Relaxed structures: ZrSeS4

In ZrSeS4, every Zr atom was replaced by Ti or Hf. Each began in the structure of ZrSeS4, and the atoms and the lattice relaxed within its symmetry.

ZrSeS4 (P2/m), unstable to distortion according to a learned potential, relaxed in HSE06+D3 (VASP):
{"group": "P2/m", "cell": {"a": 5.946, "b": 3.599, "c": 6.3, "beta": 90.07}, "sites": [["S", "2m", 0.235, 0, 0.3405], ["S", "2n", 0.2384, 0.5, 0.8222], ["Se", "1f", 0, 0.5, 0.5], ["Zr", "1a", 0, 0, 0]]}

TiSeS4 (P2/m), relaxed in rev-vdW-DF2 (VASP):
{"group": "P2/m", "cell": {"a": 5.643, "b": 3.483, "c": 6.152, "beta": 90.47}, "sites": [["S", "2m", 0.2516, 0, 0.3227], ["S", "2n", 0.2469, 0.5, 0.8383], ["Se", "1f", 0, 0.5, 0.5], ["Ti", "1a", 0, 0, 0]]}

TiSeS4 (P2/m), relaxed in r2SCAN+D3(BJ) (VASP):
{"group": "P2/m", "cell": {"a": 5.703, "b": 3.474, "c": 6.124, "beta": 90.51}, "sites": [["S", "2m", 0.2457, 0, 0.3254], ["S", "2n", 0.2417, 0.5, 0.8365], ["Se", "1f", 0, 0.5, 0.5], ["Ti", "1a", 0, 0, 0]]}

HfSeS4 (P2/m), unstable to distortion according to a learned potential, relaxed in rev-vdW-DF2 (VASP):
{"group": "P2/m", "cell": {"a": 5.754, "b": 3.603, "c": 6.299, "beta": 90.07}, "sites": [["Hf", "1a", 0, 0, 0], ["S", "2m", 0.2496, 0, 0.6667], ["S", "2n", 0.2509, 0.5, 0.1711], ["Se", "1f", 0, 0.5, 0.5]]}

HfSeS4 (P2/m), unstable to distortion according to a learned potential, relaxed in r2SCAN+D3(BJ) (VASP):
{"group": "P2/m", "cell": {"a": 5.81, "b": 3.592, "c": 6.279, "beta": 90.04}, "sites": [["Hf", "1a", 0, 0, 0], ["S", "2m", 0.2437, 0, 0.3352], ["S", "2n", 0.2451, 0.5, 0.8279], ["Se", "1f", 0, 0.5, 0.5]]}

TiSeS4 (P2/m), held on the lattice of ZrSeS4, relaxed in HSE06+D3 (VASP):
{"group": "P2/m", "cell": {"a": 5.946, "b": 3.599, "c": 6.3, "beta": 90.08}, "sites": [["S", "2m", 0.2249, 0, 0.3246], ["S", "2n", 0.2218, 0.5, 0.8354], ["Se", "1f", 0, 0.5, 0.5], ["Ti", "1a", 0, 0, 0]]}

TiSeS4 (P2/m), held on the lattice of ZrSeS4, relaxed in rev-vdW-DF2 (VASP):
{"group": "P2/m", "cell": {"a": 5.732, "b": 3.627, "c": 6.338, "beta": 90.31}, "sites": [["S", "2m", 0.2402, 0, 0.6799], ["S", "2n", 0.2355, 0.5, 0.163], ["Se", "1f", 0, 0.5, 0.5], ["Ti", "1a", 0, 0, 0]]}

TiSeS4 (P2/m), held on the lattice of ZrSeS4, relaxed in r2SCAN+D3(BJ) (VASP):
{"group": "P2/m", "cell": {"a": 5.784, "b": 3.62, "c": 6.327, "beta": 90.15}, "sites": [["S", "2m", 0.2346, 0, 0.677], ["S", "2n", 0.2306, 0.5, 0.1643], ["Se", "1f", 0, 0.5, 0.5], ["Ti", "1a", 0, 0, 0]]}
